Orthorhombic Ti2MoSi from first principles

Ti2MoSi was modelled from V2MoSi (Ama2) by replacing V by Ti.

Method
The geometry is from r2SCAN (500 eV cutoff) under symmetry constraints. Values from the hybrid HSE06, PBEsol and the machine-learned potential PET-MAD-S 1.6 follow a separate relaxation.

Computing times, on virtual CPUs of a shared AMD EPYC server
Method | k-points | One run
r2SCAN | 8×8×8 | 94 s on 1 CPU
PBEsol | 8×8×8 | 52 s on 1 CPU
r2SCAN+SOC | 8×8×8 | 98 s on 2 CPUs
HSE06 | 7×7×7 | 68 s on 6 CPUs
HSEsol | 7×7×7 | 64 s on 6 CPUs
PET-MAD-S 1.6 | n/a | under 1 s on 1 CPU
One run is the wall time to compute the 8-atom cell from scratch, at fixed geometry with those k-points, plus any analysis of its bands, orbitals and charges, which differs between methods.

HSE06 tends to make a metal's bands too wide and its moments too large, so a GGA is often nearer to measurement. The density of states is a broadened average over interpolated bands, and can be 20% or more from the value at the Fermi level itself.

Structure
The crystal is orthorhombic (Ama2). Its primitive cell in extended XYZ format, in Å:
8
Lattice="4.9167 0 0 0 3.4807 3.5013 0 -3.4807 3.5013" pbc="T T T"
Si 1.229 -1.719 1.748
Si 3.688 1.719 1.748
Ti 0 0 0.022
Ti 2.458 0 0.022
Ti 1.229 -0.91 4.322
Ti 3.688 0.91 4.322
Mo 1.229 0.901 2.621
Mo 3.688 -0.901 2.621

Properties
Formation energy (eV/atom): r2SCAN gives −0.496, HSE06 gives −0.485, PBEsol gives −0.530, PET-MAD-S 1.6 gives −0.535
Volume per atom (Å³): r2SCAN gives 14.98, HSE06 gives 14.87, PBEsol gives 14.66, PET-MAD-S 1.6 gives 14.90
Bulk modulus (GPa): PBEsol gives 178, PET-MAD-S 1.6 gives 157
Density of states at E_F (states/eV per atom): r2SCAN gives 1.12, HSE06 gives 0.73, PBEsol gives 1.21
Shear modulus (GPa): PBEsol gives 77, PET-MAD-S 1.6 gives 90
Debye temperature from elasticity (K): PBEsol gives 477, PET-MAD-S 1.6 gives 515

It has no band gap in r2SCAN, and the states at the Fermi level are mainly Ti d and Mo d. It has none in HSE06 or HSEsol either.

Stability
At 0 K, r2SCAN finds no imaginary vibration in a supercell of 216 atoms.